Relaxed structures: InGaN2

One point defect at a time was put into InGaN2: N vacancy (site 4 of 8); In-on-Ga antisite (site 1 of 4); Ga interstitial. The perfect cell has 48 atoms. Its lattice was held, and the atoms relaxed.

InGaN2 (P3m1), relaxed in PBEsol (VASP):
{"group": "P3m1", "cell": {"a": 3.354, "c": 22.006}, "sites": [["Ga", "1a", 0, 0, 0.8782], ["Ga", "1b", "1/3", "2/3", 0.2432], ["Ga", "1b", "1/3", "2/3", 0.763], ["Ga", "1b", "1/3", "2/3", 0.9932], ["In", "1a", 0, 0, 0.1178], ["In", "1a", 0, 0, 0.3676], ["In", "1a", 0, 0, 0.6375], ["In", "1b", "1/3", "2/3", 0.5025], ["N", "1a", 0, 0, 0.2165], ["N", "1a", 0, 0, 0.4649], ["N", "1a", 0, 0, 0.7363], ["N", "1a", 0, 0, 0.9665], ["N", "1b", "1/3", "2/3", 0.0806], ["N", "1b", "1/3", "2/3", 0.3306], ["N", "1b", "1/3", "2/3", 0.5999], ["N", "1b", "1/3", "2/3", 0.8514]]}

A neutral N vacancy (site 4 of 8) in InGaN2 (P3m1), 48-atom cell, relaxed in PBEsol (VASP):
{"group": "P31m", "cell": {"a": 5.809, "c": 22.006}, "sites": [["Ga", "1a", 0, 0, 0.2352], ["Ga", "1a", 0, 0, 0.7626], ["Ga", "1a", 0, 0, 0.9929], ["Ga", "2b", "1/3", "2/3", 0.2453], ["Ga", "2b", "1/3", "2/3", 0.763], ["Ga", "2b", "1/3", "2/3", 0.9926], ["Ga", "3c", 0, 0.3331, 0.8779], ["In", "1a", 0, 0, 0.5046], ["In", "2b", "1/3", "2/3", 0.5013], ["In", "3c", 0, 0.3053, 0.3674], ["In", "3c", 0, 0.3346, 0.1174], ["In", "3c", 0, 0.3352, 0.6375], ["N", "1a", 0, 0, 0.0811], ["N", "1a", 0, 0, 0.6012], ["N", "1a", 0, 0, 0.8513], ["N", "2b", "1/3", "2/3", 0.0806], ["N", "2b", "1/3", "2/3", 0.3328], ["N", "2b", "1/3", "2/3", 0.5989], ["N", "2b", "1/3", "2/3", 0.8516], ["N", "3c", 0, 0.3307, 0.4646], ["N", "3c", 0, 0.3325, 0.2184], ["N", "3c", 0, 0.3331, 0.9666], ["N", "3c", 0, 0.3338, 0.7364]]}

A neutral In-on-Ga antisite (site 1 of 4) in InGaN2 (P3m1), 48-atom cell, relaxed in PBEsol (VASP):
{"group": "P31m", "cell": {"a": 5.809, "c": 22.006}, "sites": [["Ga", "1a", 0, 0, 0.763], ["Ga", "1a", 0, 0, 0.9928], ["Ga", "2b", "1/3", "2/3", 0.2427], ["Ga", "2b", "1/3", "2/3", 0.763], ["Ga", "2b", "1/3", "2/3", 0.9914], ["Ga", "3c", 0, 0.3327, 0.8775], ["In", "1a", 0, 0, 0.2421], ["In", "1a", 0, 0, 0.5025], ["In", "2b", "1/3", "2/3", 0.5047], ["In", "3c", 0, 0.3321, 0.6382], ["In", "3c", 0, 0.3375, 0.1158], ["In", "3c", 0, 0.3388, 0.3698], ["N", "1a", 0, 0, 0.0808], ["N", "1a", 0, 0, 0.3381], ["N", "1a", 0, 0, 0.6], ["N", "1a", 0, 0, 0.851], ["N", "2b", "1/3", "2/3", 0.0783], ["N", "2b", "1/3", "2/3", 0.3305], ["N", "2b", "1/3", "2/3", 0.6016], ["N", "2b", "1/3", "2/3", 0.8512], ["N", "3c", 0, 0.3323, 0.9656], ["N", "3c", 0, 0.3331, 0.7368], ["N", "3c", 0, 0.3359, 0.4669], ["N", "3c", 0, 0.3589, 0.2138]]}

A neutral Ga interstitial in InGaN2 (P3m1), 48-atom cell, spin-polarized, relaxed in PBEsol (VASP):
49
Lattice="0 5.8091 0 -5.0308 -2.9045 0 0 0 22.0058" pbc="T T T"
N -3.387 -1.91 1.843
N -1.716 0.984 1.843
N -0.026 3.888 1.857
In -3.384 0.018 2.644
In -0.033 0.022 2.632
In -1.712 2.923 2.632
N -3.386 0.019 4.779
N -0.033 0.021 4.787
N -1.711 2.924 4.787
Ga -3.387 -1.905 5.34
Ga -1.72 0.982 5.34
Ga -0.023 3.887 5.338
N -3.387 -1.889 7.247
N -1.734 0.974 7.247
N -0.011 3.879 7.246
In -0.033 0.02 7.985
In -1.71 2.924 7.985
In -3.388 0.02 8.105
N -0.029 0.022 10.095
N -1.71 2.92 10.095
N -3.389 0.021 10.26
In -1.654 1.016 10.939
In -3.383 3.829 10.939
In -0.093 3.927 10.937
N -1.595 1.023 13.07
N -3.36 3.776 13.07
N -0.142 3.955 13.064
In -3.377 0.014 13.463
In -0.004 0.024 14.033
In -1.7 2.897 14.033
Ga -3.746 0.227 15.922
N -4.863 -2.687 16.19
N -1.781 2.651 16.19
N -2.292 -0.613 16.641
Ga -0.578 4.207 16.911
Ga -1.35 1.041 17.024
Ga -3.253 3.554 17.024
N -0.097 3.929 18.821
N -1.65 1.034 18.929
N -3.397 3.817 18.929
Ga -3.381 0.016 19.352
Ga -0.027 0.004 19.521
Ga -1.693 2.926 19.521
N -3.395 0.024 21.313
N -0.034 0.01 21.427
N -1.702 2.929 21.427
Ga -3.387 -1.902 21.944
Ga -1.723 0.98 21.944
Ga -0.02 3.885 21.961
